Relaxed structures: CaOCl

Sheets with different numbers of (001) layers were taken from layered CaOCl, stacked as in the bulk. Indices refer to the conventional cell of the ordered crystal (C2/m). Each sheet stands free in vacuum, and its atoms and in-plane lattice relaxed.

CaOCl (C2/m), relaxed in rVV10 (our DFT code):
{"group": "C2/m", "cell": {"a": 6.251, "b": 4.386, "c": 8.563, "beta": 93.48}, "sites": [["Ca", "4i", 0.2029, 0, 0.8299], ["Cl", "4i", 0.1927, 0, 0.3366], ["O", "4g", 0, 0.3262, 0]]}

CaOCl (C2/m), relaxed in r2SCAN+D3(BJ)-ATM (our DFT code):
{"group": "C2/m", "cell": {"a": 6.184, "b": 4.377, "c": 8.602, "beta": 93.51}, "sites": [["Ca", "4i", 0.2031, 0, 0.833], ["Cl", "4i", 0.1954, 0, 0.3312], ["O", "4g", 0, 0.3293, 0]]}

CaOCl (C2/m), relaxed in vdW-DF-C09 (SIESTA):
{"group": "C2/m", "cell": {"a": 6.14, "b": 4.386, "c": 8.388, "beta": 93.87}, "sites": [["Ca", "4i", 0.2012, 0, 0.8279], ["Cl", "4i", 0.2025, 0, 0.3393], ["O", "4g", 0, 0.3276, 0]]}

A sheet of CaOCl (C2/m), 1 layer, relaxed in HSE06+D3 (VASP):
6
Lattice="3.8023 -0.029 0 -1.3033 3.5721 0 0 0 18.7494" pbc="T T F"
Cl 2.982 0.55 6.488
Ca -0.198 2.792 7.93
O 0.824 1.169 9.375
O 1.675 2.374 9.375
Ca 2.697 0.751 10.82
Cl -0.483 2.993 12.261

A sheet of CaOCl (C2/m), 1 layer, relaxed in rVV10 (our DFT code):
6
Lattice="3.8108 -0.0347 0 -1.3115 3.5782 0 0 0 18.7494" pbc="T T F"
Cl 2.989 0.545 6.462
Ca -0.197 2.792 7.914
O 0.811 1.149 9.375
O 1.689 2.394 9.375
Ca 2.696 0.751 10.836
Cl -0.49 2.998 12.287

A sheet of CaOCl (C2/m), 1 layer, relaxed in r2SCAN+D3(BJ) (our DFT code):
6
Lattice="3.7811 -0.018 0 -1.2858 3.5558 0 0 0 18.7494" pbc="T T F"
Cl 2.954 0.565 6.499
Ca -0.183 2.778 7.935
O 0.818 1.16 9.375
O 1.677 2.378 9.375
Ca 2.678 0.76 10.814
Cl -0.459 2.973 12.25

A sheet of CaOCl (C2/m), 1 layer, relaxed in r2SCAN+D3(BJ)-ATM (our DFT code):
6
Lattice="3.7833 -0.0177 0 -1.2863 3.558 0 0 0 18.7494" pbc="T T F"
Cl 2.957 0.565 6.501
Ca -0.182 2.779 7.936
O 0.818 1.16 9.375
O 1.679 2.38 9.375
Ca 2.679 0.761 10.814
Cl -0.46 2.975 12.248

A sheet of CaOCl (C2/m), 1 layer, relaxed in vdW-DF-C09 (SIESTA):
6
Lattice="3.7641 -0.0306 0 -1.292 3.5355 0 0 0 18.7494" pbc="T T F"
Cl 2.949 0.545 6.478
Ca -0.188 2.757 7.925
O 0.801 1.135 9.375
O 1.671 2.37 9.375
Ca 2.66 0.748 10.825
Cl -0.476 2.96 12.271

A sheet of CaOCl (C2/m), 2 layers, relaxed in HSE06+D3 (VASP):
12
Lattice="3.8058 -0.022 0 -1.2979 3.5777 0 0 0 27.2901" pbc="T T F"
Cl 2.999 0.547 6.378
Ca -0.176 2.786 7.815
O 0.847 1.162 9.257
O 1.697 2.368 9.257
Ca 2.72 0.744 10.699
Cl -0.454 2.983 12.124
Cl 2.225 1.093 15.166
Ca -0.95 3.332 16.592
O 0.073 1.708 18.033
O 0.923 2.914 18.033
Ca 1.946 1.29 19.476
Cl -1.229 3.529 20.912

A sheet of CaOCl (C2/m), 2 layers, relaxed in rVV10 (our DFT code):
12
Lattice="3.812 -0.0217 0 -1.2997 3.5837 0 0 0 27.2901" pbc="T T F"
Cl 3.002 0.55 6.429
Ca -0.17 2.787 7.873
O 0.836 1.145 9.332
O 1.714 2.391 9.332
Ca 2.719 0.749 10.79
Cl -0.45 2.985 12.226
Cl 2.224 1.098 15.064
Ca -0.946 3.334 16.5
O 0.059 1.692 17.958
O 0.938 2.938 17.958
Ca 1.943 1.296 19.417
Cl -1.228 3.533 20.861

A sheet of CaOCl (C2/m), 2 layers, relaxed in r2SCAN+D3(BJ) (our DFT code):
12
Lattice="3.7811 -0.0055 0 -1.274 3.5599 0 0 0 27.2901" pbc="T T F"
Cl 2.968 0.568 6.467
Ca -0.155 2.77 7.897
O 0.844 1.154 9.335
O 1.703 2.372 9.335
Ca 2.702 0.756 10.772
Cl -0.419 2.957 12.193
Cl 2.195 1.113 15.097
Ca -0.926 3.314 16.518
O 0.073 1.698 17.955
O 0.932 2.916 17.955
Ca 1.931 1.299 19.393
Cl -1.191 3.502 20.823

A sheet of CaOCl (C2/m), 2 layers, relaxed in r2SCAN+D3(BJ)-ATM (our DFT code):
12
Lattice="3.7843 -0.0047 0 -1.2744 3.5633 0 0 0 27.2901" pbc="T T F"
Cl 2.954 0.581 6.46
Ca -0.169 2.784 7.888
O 0.829 1.166 9.325
O 1.69 2.386 9.325
Ca 2.688 0.768 10.761
Cl -0.434 2.97 12.18
Cl 2.213 1.104 15.11
Ca -0.909 3.306 16.529
O 0.089 1.688 17.966
O 0.95 2.908 17.966
Ca 1.948 1.29 19.402
Cl -1.176 3.494 20.83

A sheet of CaOCl (C2/m), 2 layers, relaxed in vdW-DF-C09 (SIESTA):
12
Lattice="3.7669 -0.007 0 -1.2707 3.5462 0 0 0 27.2901" pbc="T T F"
Cl 2.946 0.572 6.528
Ca -0.163 2.765 7.961
O 0.823 1.145 9.407
O 1.694 2.38 9.407
Ca 2.68 0.76 10.853
Cl -0.426 2.951 12.275
Cl 2.194 1.102 15.015
Ca -0.912 3.293 16.437
O 0.074 1.673 17.883
O 0.945 2.908 17.883
Ca 1.932 1.288 19.329
Cl -1.177 3.48 20.762

A sheet of CaOCl (C2/m), 3 layers, relaxed in HSE06+D3 (VASP):
18
Lattice="3.803 -0.02 0 -1.295 3.5757 0 0 0 35.8308" pbc="T T F"
Cl 3.001 0.546 6.185
Ca -0.169 2.782 7.622
O 0.851 1.159 9.065
O 1.702 2.365 9.065
Ca 2.722 0.743 10.508
Cl -0.447 2.978 11.936
Cl 2.241 1.081 15.045
Ca -0.928 3.317 16.473
O 0.092 1.695 17.915
O 0.942 2.9 17.915
Ca 1.962 1.278 19.358
Cl -1.207 3.514 20.785
Cl 1.482 1.617 23.895
Ca 3.411 0.257 25.323
O -0.667 2.23 26.766
O 0.183 3.436 26.766
Ca 1.203 1.814 28.209
Cl 3.131 0.454 29.646

A sheet of CaOCl (C2/m), 3 layers, relaxed in rVV10 (our DFT code):
18
Lattice="3.814 -0.0121 0 -1.2913 3.5888 0 0 0 35.8308" pbc="T T F"
Cl 3.015 0.552 6.463
Ca -0.146 2.781 7.901
O 0.858 1.14 9.357
O 1.737 2.386 9.357
Ca 2.742 0.744 10.813
Cl -0.416 2.971 12.239
Cl 2.237 1.1 15.035
Ca -0.921 3.327 16.461
O 0.084 1.686 17.915
O 0.963 2.932 17.915
Ca 1.968 1.29 19.37
Cl -1.19 3.517 20.796
Cl 1.463 1.646 23.591
Ca 3.411 0.272 25.018
O -0.69 2.232 26.473
O 0.189 3.478 26.473
Ca 1.193 1.836 27.93
Cl 3.138 0.465 29.368

A sheet of CaOCl (C2/m), 3 layers, relaxed in r2SCAN+D3(BJ) (our DFT code):
18
Lattice="3.7813 0.0029 0 -1.2662 3.563 0 0 0 35.8308" pbc="T T F"
Cl 2.977 0.57 6.475
Ca -0.134 2.765 7.901
O 0.863 1.149 9.336
O 1.722 2.367 9.336
Ca 2.72 0.752 10.772
Cl -0.389 2.944 12.186
Cl 2.21 1.111 15.067
Ca -0.899 3.304 16.481
O 0.098 1.688 17.915
O 0.958 2.907 17.915
Ca 1.955 1.291 19.35
Cl -1.154 3.484 20.764
Cl 1.445 1.65 23.645
Ca 3.384 0.283 25.059
O -0.666 2.228 26.494
O 0.193 3.446 26.494
Ca 1.191 1.83 27.93
Cl 3.127 0.465 29.356

A sheet of CaOCl (C2/m), 3 layers, relaxed in r2SCAN+D3(BJ)-ATM (our DFT code):
18
Lattice="3.7846 -0.001 0 -1.271 3.5648 0 0 0 35.8308" pbc="T T F"
Cl 2.948 0.589 6.416
Ca -0.172 2.79 7.842
O 0.826 1.172 9.278
O 1.687 2.392 9.278
Ca 2.685 0.775 10.714
Cl -0.433 2.974 12.131
Cl 2.216 1.105 15.062
Ca -0.902 3.304 16.479
O 0.096 1.687 17.915
O 0.957 2.907 17.915
Ca 1.954 1.29 19.351
Cl -1.164 3.489 20.768
Cl 1.486 1.621 23.7
Ca 3.423 0.254 25.116
O -0.635 2.202 26.553
O 0.226 3.423 26.553
Ca 1.224 1.805 27.989
Cl 3.16 0.439 29.415

A sheet of CaOCl (C2/m), 3 layers, relaxed in vdW-DF-C09 (SIESTA):
18
Lattice="3.7679 0.0054 0 -1.2594 3.5512 0 0 0 35.8308" pbc="T T F"
Cl 2.913 0.608 6.607
Ca -0.181 2.791 8.033
O 0.804 1.171 9.477
O 1.675 2.406 9.477
Ca 2.66 0.787 10.921
Cl -0.43 2.966 12.334
Cl 2.198 1.113 15.058
Ca -0.892 3.292 16.472
O 0.092 1.673 17.915
O 0.963 2.908 17.915
Ca 1.948 1.289 19.359
Cl -1.142 3.469 20.773
Cl 1.485 1.616 23.497
Ca 3.423 0.249 24.91
O -0.62 2.175 26.354
O 0.251 3.41 26.354
Ca 1.237 1.791 27.797
Cl 3.169 0.428 29.224
